Computed properties of NbMoNi2Co4 (Cmmm)

This crystal was derived from TaMoIr2Co4 (Cmmm; itself made from TaCo3 by substitution) by replacing Ta by Nb, then replacing Ir by Ni.

Method
We optimised the atoms and lattice with plane-wave PBEsol in GPAW, keeping the symmetry. We then ran r2SCAN (VASP) and OFR2 (VASP) on the result. For comparison we relaxed it with the machine-learned potential SevenNet-0.

Computing times, on virtual CPUs of a shared AMD EPYC server
Method | k-points | One run
PBEsol (GPAW) | 8×8×11 | 10 min on 8 CPUs
r2SCAN (VASP) | 8×8×11 | not given
OFR2 (VASP) | 8×8×11 | not given
SevenNet-0 | n/a | under 1 s on 1 CPU
One run is the wall time to compute the 8-atom cell from scratch, at fixed geometry with those k-points, plus any analysis of its bands, orbitals and charges, which differs between methods.

OFR2 is an orbital-free form of r2SCAN, made for metals, which takes the density's Laplacian in place of the kinetic energy density. The density of states is a broadened average over interpolated bands, and can be 20% or more from the value at the Fermi level itself. The spins were started parallel, and another order may lie lower.

Structure
Orthorhombic, Cmmm (No. 65), with a = 6.983 Å, b = 7.250 Å, c = 3.624 Å
Co 4e (1/4, 1/4, 0), 4h (0.244, 0, 1/2)
Mo 2a (0, 0, 0)
Nb 2b (0, 1/2, 0)
Ni 4j (0, 0.248, 1/2)

Properties
Property | Method and value
Formation energy (eV/atom) | PBEsol gives −0.149, SevenNet-0 gives −0.119
Spin moment per atom (μB) | PBEsol gives 0.05, r2SCAN gives 0.13, OFR2 gives 0.09
Volume per atom (Å³) | PBEsol gives 11.47, SevenNet-0 gives 12.04
Bulk modulus (GPa) | SevenNet-0 gives 216
Density of states at E_F (states/eV per atom) | PBEsol gives 0.80, r2SCAN gives 0.67, OFR2 gives 0.66

It has no band gap in PBEsol, and the states at the Fermi level are mainly Co d and Ni d.

Stability
At 0 K, SevenNet-0 finds no imaginary vibration in a supercell of 64 atoms.